Relaxed structures: ScNiAl4

In ScNiAl4, one Al atom in 16 (4-fold site) was replaced by Ga or Hg. All runs used one cell of 24 atoms, in which the atoms and the lattice relaxed.

ScNiAl4 (P21/m), relaxed in PBEsol (our DFT code):
{"group": "P2_1/m", "cell": {"a": 3.948, "b": 6.513, "c": 7.682, "beta": 104.87}, "sites": [["Al", "2a", 0, 0, 0], ["Al", "2e", 0.4284, 0.25, 0.8565], ["Al", "4f", 0.186, 0.5501, 0.372], ["Ni", "2e", 0.273, 0.25, 0.5459], ["Sc", "2e", 0.3778, 0.75, 0.7561]]}

ScNiAl4 (P21/m), relaxed in SG4 (VASP):
{"group": "P2_1/m", "cell": {"a": 3.95, "b": 6.514, "c": 7.689, "beta": 104.86}, "sites": [["Al", "2a", 0, 0, 0], ["Al", "2e", 0.4283, 0.25, 0.8564], ["Al", "4f", 0.1859, 0.5502, 0.3717], ["Ni", "2e", 0.2729, 0.25, 0.5457], ["Sc", "2e", 0.3778, 0.75, 0.7559]]}

ScNiAl4 (P21/m), relaxed in r2SCAN+SOC (our DFT code):
{"group": "P2_1/m", "cell": {"a": 3.956, "b": 6.53, "c": 7.694, "beta": 104.88}, "sites": [["Al", "2a", 0, 0, 0], ["Al", "2e", 0.4273, 0.25, 0.8545], ["Al", "4f", 0.1862, 0.5511, 0.3725], ["Ni", "2e", 0.2723, 0.25, 0.5445], ["Sc", "2e", 0.3778, 0.75, 0.7561]]}

ScNiAl4 (P21/m), relaxed in HSE06 (our DFT code):
{"group": "P2_1/m", "cell": {"a": 3.961, "b": 6.545, "c": 7.692, "beta": 104.9}, "sites": [["Al", "2a", 0, 0, 0], ["Al", "2e", 0.4274, 0.25, 0.8546], ["Al", "4f", 0.1863, 0.5507, 0.3726], ["Ni", "2e", 0.2726, 0.25, 0.545], ["Sc", "2e", 0.378, 0.75, 0.7566]]}

ScNiAl4 (P21/m), relaxed in HSE12+SOC (our DFT code):
{"group": "P2_1/m", "cell": {"a": 3.955, "b": 6.535, "c": 7.68, "beta": 104.9}, "sites": [["Al", "2a", 0, 0, 0], ["Al", "2e", 0.4271, 0.25, 0.8542], ["Al", "4f", 0.1863, 0.5507, 0.3726], ["Ni", "2e", 0.2725, 0.25, 0.5447], ["Sc", "2e", 0.3779, 0.75, 0.7563]]}

ScNiAl4 (P21/m), relaxed in LDA (CP2K):
{"group": "P2_1/m", "cell": {"a": 3.904, "b": 6.4, "c": 7.588, "beta": 104.9}, "sites": [["Al", "2a", 0, 0, 0], ["Al", "2e", 0.4285, 0.25, 0.8568], ["Al", "4f", 0.186, 0.5494, 0.372], ["Ni", "2e", 0.2735, 0.25, 0.547], ["Sc", "2e", 0.3783, 0.75, 0.7569]]}

Ga substituting for Al (4-fold site) in ScNiAl4 (P21/m), 1 in 16, relaxed in r2SCAN (our DFT code):
24
Lattice="3.9575 -0.0062 6.5158 3.9579 0.0074 -6.5161 1.98 7.4332 -0.0079" pbc="T T T"
Al 3.958 0.008 -6.512
Al 5.93 4.68 -3.6
Al 3.956 0.013 -3.27
Al 3.958 2.772 -2.933
Al 1.995 1.081 -1.612
Al 5.92 1.079 -1.612
Ni 1.982 3.388 -1.64
Ni 5.934 3.388 -1.642
Sc 3.959 5.628 -1.638
Sc 7.915 5.619 -1.646
Al 7.916 2.765 -0.354
Al 3.958 2.779 -0.34
Al 3.957 0.001 0.017
Al 1.98 4.664 0.323
Al 5.936 4.662 0.324
Sc 1.988 1.821 1.637
Sc 5.929 1.822 1.634
Ni 7.917 4.046 1.617
Ni 3.958 4.054 1.63
Al 3.961 6.356 1.628
Al 7.914 6.355 1.623
Al 5.944 4.667 2.917
Al 5.939 7.421 3.273
Ga 3.959 2.716 3.57

Ga substituting for Al (4-fold site) in ScNiAl4 (P21/m), 1 in 16, relaxed in PBEsol (our DFT code):
24
Lattice="3.9497 -0.0066 6.4984 3.95 0.0078 -6.4986 1.9761 7.4197 -0.0083" pbc="T T T"
Al 3.95 0.008 -6.494
Al 5.919 4.674 -3.584
Al 3.948 0.013 -3.26
Al 3.95 2.763 -2.932
Al 1.988 1.064 -1.608
Al 5.911 1.062 -1.608
Ni 1.977 3.371 -1.637
Ni 5.923 3.37 -1.639
Sc 3.95 5.617 -1.636
Sc 7.899 5.607 -1.644
Al 3.95 2.769 -0.333
Al 7.9 2.755 -0.345
Al 3.949 0.001 0.016
Al 1.976 4.66 0.314
Al 5.925 4.658 0.315
Sc 1.987 1.819 1.636
Sc 5.915 1.82 1.634
Ni 7.901 4.05 1.613
Ni 3.95 4.057 1.625
Al 3.954 6.36 1.622
Al 7.898 6.359 1.618
Al 5.931 4.661 2.915
Al 5.928 7.408 3.265
Ga 3.951 2.71 3.555

Ga substituting for Al (4-fold site) in ScNiAl4 (P21/m), 1 in 16, relaxed in SG4 (VASP):
24
Lattice="3.9516 -0.0061 6.501 3.9519 0.0075 -6.5012 1.9772 7.4275 -0.0078" pbc="T T T"
Al 3.952 0.008 -6.497
Al 5.923 4.681 -3.586
Al 3.95 0.013 -3.261
Al 3.952 2.764 -2.932
Al 1.988 1.066 -1.61
Al 5.915 1.064 -1.61
Ni 1.978 3.376 -1.637
Ni 5.926 3.376 -1.64
Sc 3.953 5.621 -1.636
Sc 7.903 5.612 -1.644
Al 3.952 2.77 -0.334
Al 7.904 2.755 -0.344
Al 3.951 0.001 0.014
Al 1.977 4.667 0.316
Al 5.928 4.665 0.316
Sc 1.988 1.822 1.638
Sc 5.918 1.823 1.635
Ni 3.952 4.059 1.627
Ni 7.905 4.053 1.614
Al 3.956 6.366 1.623
Al 7.902 6.365 1.618
Al 5.934 4.669 2.916
Al 5.931 7.417 3.265
Ga 3.953 2.714 3.559

Ga substituting for Al (4-fold site) in ScNiAl4 (P21/m), 1 in 16, relaxed in r2SCAN+SOC (our DFT code):
24
Lattice="3.9568 -0.006 6.5169 3.9572 0.0069 -6.5172 1.9793 7.4319 -0.0075" pbc="T T T"
Al 3.958 0.007 -6.514
Al 5.929 4.679 -3.6
Al 3.955 0.013 -3.27
Al 3.957 2.771 -2.933
Al 1.994 1.081 -1.613
Al 5.92 1.078 -1.612
Ni 1.982 3.388 -1.64
Ni 5.933 3.387 -1.642
Sc 3.957 5.626 -1.638
Sc 7.913 5.617 -1.647
Al 7.915 2.764 -0.354
Al 3.957 2.778 -0.34
Al 3.956 0.001 0.017
Al 1.98 4.664 0.323
Al 5.935 4.662 0.324
Sc 1.988 1.822 1.637
Sc 5.928 1.823 1.635
Ni 7.915 4.045 1.618
Ni 3.957 4.053 1.631
Al 3.96 6.355 1.629
Al 7.912 6.354 1.624
Al 5.943 4.667 2.918
Al 5.938 7.42 3.274
Ga 3.958 2.716 3.571

Ga substituting for Al (4-fold site) in ScNiAl4 (P21/m), 1 in 16, relaxed in HSE06 (our DFT code):
24
Lattice="3.9616 -0.0053 6.5373 3.9621 0.0068 -6.5375 1.9824 7.4294 -0.007" pbc="T T T"
Al 3.962 0.008 -6.534
Al 5.939 4.672 -3.608
Al 3.96 0.012 -3.28
Al 3.962 2.77 -2.945
Sc 7.923 5.618 -1.65
Al 1.994 1.081 -1.62
Al 5.93 1.079 -1.62
Ni 1.987 3.385 -1.641
Ni 5.938 3.385 -1.643
Sc 3.963 5.627 -1.642
Al 3.963 2.777 -0.339
Al 7.925 2.765 -0.349
Al 3.962 0.001 0.016
Al 1.981 4.663 0.323
Al 5.944 4.661 0.324
Sc 1.992 1.818 1.64
Sc 5.935 1.819 1.638
Ni 7.925 4.047 1.625
Ni 3.963 4.057 1.63
Al 3.965 6.355 1.633
Al 7.923 6.353 1.63
Al 5.948 4.66 2.931
Al 5.946 7.416 3.284
Ga 3.963 2.717 3.58

Ga substituting for Al (4-fold site) in ScNiAl4 (P21/m), 1 in 16, relaxed in HSE12+SOC (our DFT code):
24
Lattice="3.9559 -0.0047 6.5267 3.9565 0.0062 -6.527 1.9795 7.4167 -0.0064" pbc="T T T"
Al 3.956 0.008 -6.523
Al 5.931 4.663 -3.601
Al 3.955 0.012 -3.275
Al 3.957 2.765 -2.94
Al 1.991 1.082 -1.619
Al 5.922 1.08 -1.617
Ni 1.984 3.38 -1.638
Ni 5.929 3.381 -1.64
Sc 3.957 5.616 -1.639
Sc 7.912 5.607 -1.647
Al 3.957 2.772 -0.338
Al 7.913 2.761 -0.348
Al 3.956 0.001 0.015
Al 1.978 4.655 0.323
Al 5.936 4.653 0.324
Sc 1.989 1.816 1.637
Sc 5.926 1.817 1.635
Ni 3.957 4.049 1.627
Ni 7.914 4.039 1.622
Al 3.96 6.341 1.63
Al 7.912 6.339 1.628
Al 5.939 4.652 2.927
Al 5.937 7.404 3.278
Ga 3.957 2.713 3.576

Ga substituting for Al (4-fold site) in ScNiAl4 (P21/m), 1 in 16, relaxed in LDA (CP2K):
24
Lattice="3.9063 -0.007 6.3912 3.9063 0.0074 -6.3912 1.9535 7.329 -0.0082" pbc="T T T"
Al 3.907 0.008 -6.388
Al 5.853 4.619 -3.521
Al 3.904 0.013 -3.207
Al 3.906 2.73 -2.888
Al 1.969 1.049 -1.578
Al 5.843 1.046 -1.579
Ni 1.956 3.323 -1.61
Ni 5.857 3.322 -1.612
Sc 7.812 5.543 -1.617
Sc 3.907 5.554 -1.608
Al 3.907 2.736 -0.325
Al 7.813 2.719 -0.333
Al 3.906 0.001 0.017
Al 1.954 4.604 0.305
Al 5.859 4.601 0.305
Sc 1.963 1.791 1.607
Sc 5.85 1.792 1.605
Ni 3.906 4.016 1.597
Ni 7.813 4.007 1.586
Al 3.909 6.285 1.597
Al 7.811 6.283 1.591
Al 5.866 4.605 2.87
Al 5.862 7.315 3.213
Ga 3.907 2.671 3.491

Hg substituting for Al (4-fold site) in ScNiAl4 (P21/m), 1 in 16, relaxed in r2SCAN (our DFT code):
24
Lattice="3.9811 -0.0083 6.5657 3.9805 0.0059 -6.5654 1.9881 7.4669 -0.0081" pbc="T T T"
Al 5.967 4.686 -3.615
Al 3.97 0.016 -3.279
Al 3.979 2.785 -2.948
Al 2.027 1.097 -1.604
Al 5.934 1.097 -1.616
Ni 2.046 3.438 -1.591
Ni 5.915 3.441 -1.602
Sc 3.983 5.642 -1.602
Sc 7.955 5.637 -1.641
Al 7.958 2.808 -0.39
Al 3.984 2.793 -0.333
Al 3.992 0.005 0.04
Al 7.95 0.003 -0.018
Al 1.975 4.719 0.349
Al 5.982 4.712 0.35
Sc 1.941 1.836 1.554
Sc 6.02 1.826 1.554
Ni 7.961 4.047 1.631
Ni 3.977 4.149 1.568
Al 3.974 6.419 1.659
Al 7.964 6.369 1.661
Al 5.97 4.654 2.953
Al 5.98 7.378 3.323
Hg 3.982 2.552 3.512

Hg substituting for Al (4-fold site) in ScNiAl4 (P21/m), 1 in 16, relaxed in PBEsol (our DFT code):
24
Lattice="3.9708 -0.0091 6.552 3.97 0.0068 -6.5515 1.9831 7.4481 -0.009" pbc="T T T"
Al 5.956 4.674 -3.602
Al 3.96 0.015 -3.271
Al 3.969 2.773 -2.948
Al 2.017 1.08 -1.605
Al 5.924 1.081 -1.619
Ni 2.04 3.42 -1.587
Ni 5.9 3.425 -1.599
Sc 3.973 5.624 -1.6
Sc 7.934 5.619 -1.639
Al 7.937 2.798 -0.386
Al 3.975 2.78 -0.326
Al 3.983 0.007 0.039
Al 7.929 0.005 -0.017
Al 1.969 4.714 0.341
Al 5.967 4.706 0.343
Sc 1.936 1.836 1.551
Sc 6.004 1.823 1.552
Ni 7.94 4.044 1.628
Ni 3.966 4.147 1.566
Al 3.965 6.42 1.653
Al 7.943 6.368 1.658
Al 5.95 4.638 2.952
Al 5.965 7.357 3.321
Hg 3.972 2.548 3.502

Hg substituting for Al (4-fold site) in ScNiAl4 (P21/m), 1 in 16, relaxed in SG4 (VASP):
24
Lattice="3.9742 -0.0081 6.5531 3.9736 0.006 -6.5527 1.985 7.4564 -0.008" pbc="T T T"
Al 5.961 4.68 -3.602
Al 3.964 0.013 -3.271
Al 3.972 2.774 -2.947
Al 2.019 1.081 -1.608
Al 5.929 1.081 -1.622
Ni 2.043 3.425 -1.585
Ni 5.905 3.429 -1.597
Sc 3.977 5.628 -1.6
Sc 7.941 5.624 -1.639
Al 7.944 2.798 -0.383
Al 3.978 2.779 -0.326
Al 3.986 0.007 0.038
Al 7.936 0.005 -0.019
Al 1.971 4.722 0.343
Al 5.973 4.714 0.345
Sc 1.939 1.839 1.554
Sc 6.008 1.826 1.555
Ni 7.947 4.048 1.629
Ni 3.97 4.151 1.564
Al 3.968 6.427 1.652
Al 7.95 6.375 1.658
Al 5.955 4.647 2.952
Al 5.97 7.367 3.317
Hg 3.975 2.555 3.508

Hg substituting for Al (4-fold site) in ScNiAl4 (P21/m), 1 in 16, relaxed in r2SCAN+SOC (our DFT code):
24
Lattice="3.9793 -0.0088 6.5648 3.9785 0.0059 -6.5643 1.9868 7.4627 -0.0083" pbc="T T T"
Al 5.965 4.683 -3.615
Al 3.969 0.016 -3.279
Al 3.977 2.783 -2.948
Al 2.024 1.097 -1.605
Al 5.933 1.096 -1.616
Ni 2.044 3.437 -1.592
Ni 5.913 3.439 -1.603
Sc 3.981 5.64 -1.605
Sc 7.952 5.633 -1.642
Al 7.954 2.804 -0.39
Al 3.982 2.791 -0.335
Al 3.99 0.005 0.038
Al 7.948 0.003 -0.016
Al 1.975 4.716 0.348
Al 5.978 4.709 0.349
Sc 1.944 1.836 1.558
Sc 6.013 1.826 1.557
Ni 7.956 4.044 1.631
Ni 3.975 4.142 1.572
Al 3.973 6.413 1.658
Al 7.959 6.366 1.66
Al 5.966 4.651 2.952
Al 5.976 7.378 3.32
Hg 3.981 2.549 3.518

Hg substituting for Al (4-fold site) in ScNiAl4 (P21/m), 1 in 16, relaxed in HSE06 (our DFT code):
24
Lattice="3.9866 -0.0045 6.5801 3.9859 0.0027 -6.5797 1.9914 7.4653 -0.004" pbc="T T T"
Al 5.983 4.674 -3.615
Al 3.978 0.012 -3.284
Al 3.985 2.783 -2.958
Al 2.024 1.096 -1.616
Al 5.948 1.097 -1.626
Ni 2.053 3.431 -1.585
Ni 5.919 3.435 -1.596
Sc 3.989 5.642 -1.599
Sc 7.966 5.637 -1.635
Al 7.969 2.808 -0.384
Al 3.99 2.788 -0.33
Al 3.999 0.006 0.039
Al 7.96 0.006 -0.019
Al 1.976 4.719 0.351
Al 5.993 4.712 0.352
Sc 1.948 1.833 1.557
Sc 6.025 1.824 1.559
Ni 7.972 4.052 1.637
Ni 3.983 4.157 1.559
Al 3.979 6.42 1.663
Al 7.976 6.369 1.672
Al 5.971 4.648 2.967
Al 5.987 7.38 3.327
Hg 3.987 2.568 3.524

Hg substituting for Al (4-fold site) in ScNiAl4 (P21/m), 1 in 16, relaxed in HSE12+SOC (our DFT code):
24
Lattice="3.9812 -0.0042 6.5637 3.9804 0.0026 -6.5632 1.9889 7.4522 -0.0038" pbc="T T T"
Al 5.977 4.663 -3.605
Al 3.973 0.012 -3.278
Al 3.98 2.779 -2.952
Al 2.019 1.098 -1.616
Al 5.943 1.098 -1.625
Ni 2.05 3.425 -1.58
Ni 5.912 3.428 -1.591
Sc 3.984 5.632 -1.596
Sc 7.956 5.627 -1.629
Al 7.958 2.802 -0.382
Al 3.985 2.783 -0.332
Al 3.993 0.006 0.037
Al 7.95 0.006 -0.015
Al 1.974 4.709 0.35
Al 5.984 4.702 0.351
Sc 1.95 1.831 1.556
Sc 6.012 1.823 1.557
Ni 7.961 4.046 1.633
Ni 3.977 4.147 1.555
Al 3.974 6.404 1.659
Al 7.965 6.355 1.668
Al 5.961 4.638 2.961
Al 5.978 7.372 3.316
Hg 3.982 2.566 3.521

Hg substituting for Al (4-fold site) in ScNiAl4 (P21/m), 1 in 16, relaxed in LDA (CP2K):
24
Lattice="3.9274 -0.009 6.4488 3.9267 0.0067 -6.4484 1.9613 7.3598 -0.0089" pbc="T T T"
Al 5.889 4.622 -3.54
Al 3.916 0.016 -3.221
Al 3.925 2.741 -2.909
Al 1.998 1.064 -1.579
Al 5.856 1.064 -1.593
Ni 2.02 3.374 -1.559
Ni 5.834 3.377 -1.571
Sc 3.93 5.563 -1.569
Sc 7.847 5.559 -1.608
Al 7.85 2.764 -0.372
Al 3.931 2.746 -0.321
Al 3.94 0.005 0.039
Al 7.842 0.003 -0.02
Al 5.903 4.649 0.335
Al 1.947 4.658 0.334
Sc 1.916 1.808 1.522
Sc 5.937 1.794 1.523
Ni 3.923 4.108 1.534
Ni 7.853 4.003 1.601
Al 3.921 6.349 1.627
Al 7.856 6.294 1.632
Al 5.887 4.585 2.91
Al 5.9 7.264 3.272
Hg 3.928 2.517 3.442
